Relaxed structures: Au2Cu3Al2

Films of Au2Cu3Al2 with (001) faces were cut to different thicknesses. Each has the bulk's composition, and bare surfaces. Indices refer to the conventional cell of the ordered crystal (C2/m). The in-plane lattice was held at the bulk's, and all atoms relaxed.

Au2Cu3Al2 (C2/m), relaxed in PBEsol:
{"group": "C2/m", "cell": {"a": 8.863, "b": 3.508, "c": 6.304, "beta": 95.7}, "sites": [["Al", "4i", 0.135, 0, 0.3935], ["Au", "4i", 0.0876, 0.5, 0.7096], ["Cu", "2a", 0, 0, 0], ["Cu", "4i", 0.2013, 0.5, 0.1226]]}

The (001) surface of Au2Cu3Al2 (C2/m), 6.3 Å film, relaxed in r2SCAN:
7
Lattice="3.512 0 0 -1.756 4.4513 0 0 0 17.951" pbc="T T F"
Al 0 1.636 6.602
Au 0 4.234 7.09
Cu 1.756 2.446 8.195
Cu 0 0.638 8.975
Cu 0 3.281 9.756
Au 1.756 1.493 10.861
Al 1.756 4.091 11.348

The (001) surface of Au2Cu3Al2 (C2/m), 6.3 Å film, relaxed in PBEsol:
7
Lattice="3.5075 0 0 -1.7538 4.4316 0 0 0 17.951" pbc="T T F"
Al 0 1.627 6.604
Au 0 4.211 7.121
Cu 1.754 2.43 8.199
Cu 0 0.635 8.975
Cu 0 3.272 9.752
Au 1.754 1.49 10.83
Al 1.754 4.075 11.347

The (001) surface of Au2Cu3Al2 (C2/m), 12.6 Å film, relaxed in r2SCAN:
14
Lattice="3.512 0 0 -1.756 4.4513 0 0 0 24.252" pbc="T T F"
Al 0 1.621 6.579
Au 0 4.233 7.086
Cu 1.756 2.438 8.15
Cu 0 0.651 9.021
Cu 0 3.395 9.72
Au 1.756 1.631 10.783
Al 1.756 4.146 11.47
Al 0 2.218 12.782
Au 1.756 0.283 13.468
Cu 1.756 2.97 14.532
Cu 0 1.263 15.231
Cu 0 3.927 16.102
Au 1.756 2.131 17.166
Al 0 0.293 17.673

The (001) surface of Au2Cu3Al2 (C2/m), 12.6 Å film, relaxed in PBEsol:
14
Lattice="3.5075 0 0 -1.7538 4.4316 0 0 0 24.252" pbc="T T F"
Al 0 1.615 6.6
Au 0 4.213 7.133
Cu 1.754 2.422 8.175
Cu 0 0.641 9.037
Cu 0 3.367 9.735
Au 1.754 1.615 10.791
Al 1.754 4.126 11.468
Al 0 2.211 12.784
Au 1.754 0.29 13.461
Cu 1.754 2.97 14.517
Cu 0 1.264 15.215
Cu 0 3.915 16.077
Au 1.754 2.123 17.119
Al 0 0.29 17.652

The (001) surface of Au2Cu3Al2 (C2/m), 18.9 Å film, relaxed in r2SCAN:
21
Lattice="3.512 0 0 -1.756 4.4513 0 0 0 30.553" pbc="T T F"
Al 0 1.623 6.559
Au 0 4.236 7.068
Cu 1.756 2.44 8.134
Cu 0 0.667 9.009
Cu 0 3.399 9.701
Au 1.756 1.639 10.783
Al 1.756 4.156 11.447
Al 0 2.228 12.772
Au 1.756 0.305 13.451
Cu 1.756 2.98 14.489
Cu 0 1.276 15.276
Cu 0 4.022 16.064
Au 1.756 2.246 17.102
Al 0 0.323 17.781
Al 0 2.847 19.106
Au 1.756 0.912 19.77
Cu 1.756 3.604 20.852
Cu 0 1.885 21.544
Cu 1.756 0.111 22.419
Au 1.756 2.767 23.485
Al 0 0.928 23.994

The (001) surface of Au2Cu3Al2 (C2/m), 18.9 Å film, relaxed in PBEsol:
21
Lattice="3.5075 0 0 -1.7538 4.4316 0 0 0 30.553" pbc="T T F"
Al 0 1.621 6.599
Au 0 4.22 7.134
Cu 1.754 2.429 8.178
Cu 0 0.661 9.042
Cu 0 3.375 9.735
Au 1.754 1.626 10.807
Al 1.754 4.137 11.464
Al 0 2.222 12.793
Au 1.754 0.313 13.463
Cu 1.754 2.976 14.497
Cu 0 1.27 15.276
Cu 0 3.995 16.056
Au 1.754 2.227 17.09
Al 0 0.318 17.76
Al 0 2.835 19.089
Au 1.754 0.914 19.746
Cu 1.754 3.596 20.818
Cu 0 1.879 21.511
Cu 1.754 0.111 22.374
Au 1.754 2.751 23.419
Al 0 0.919 23.954
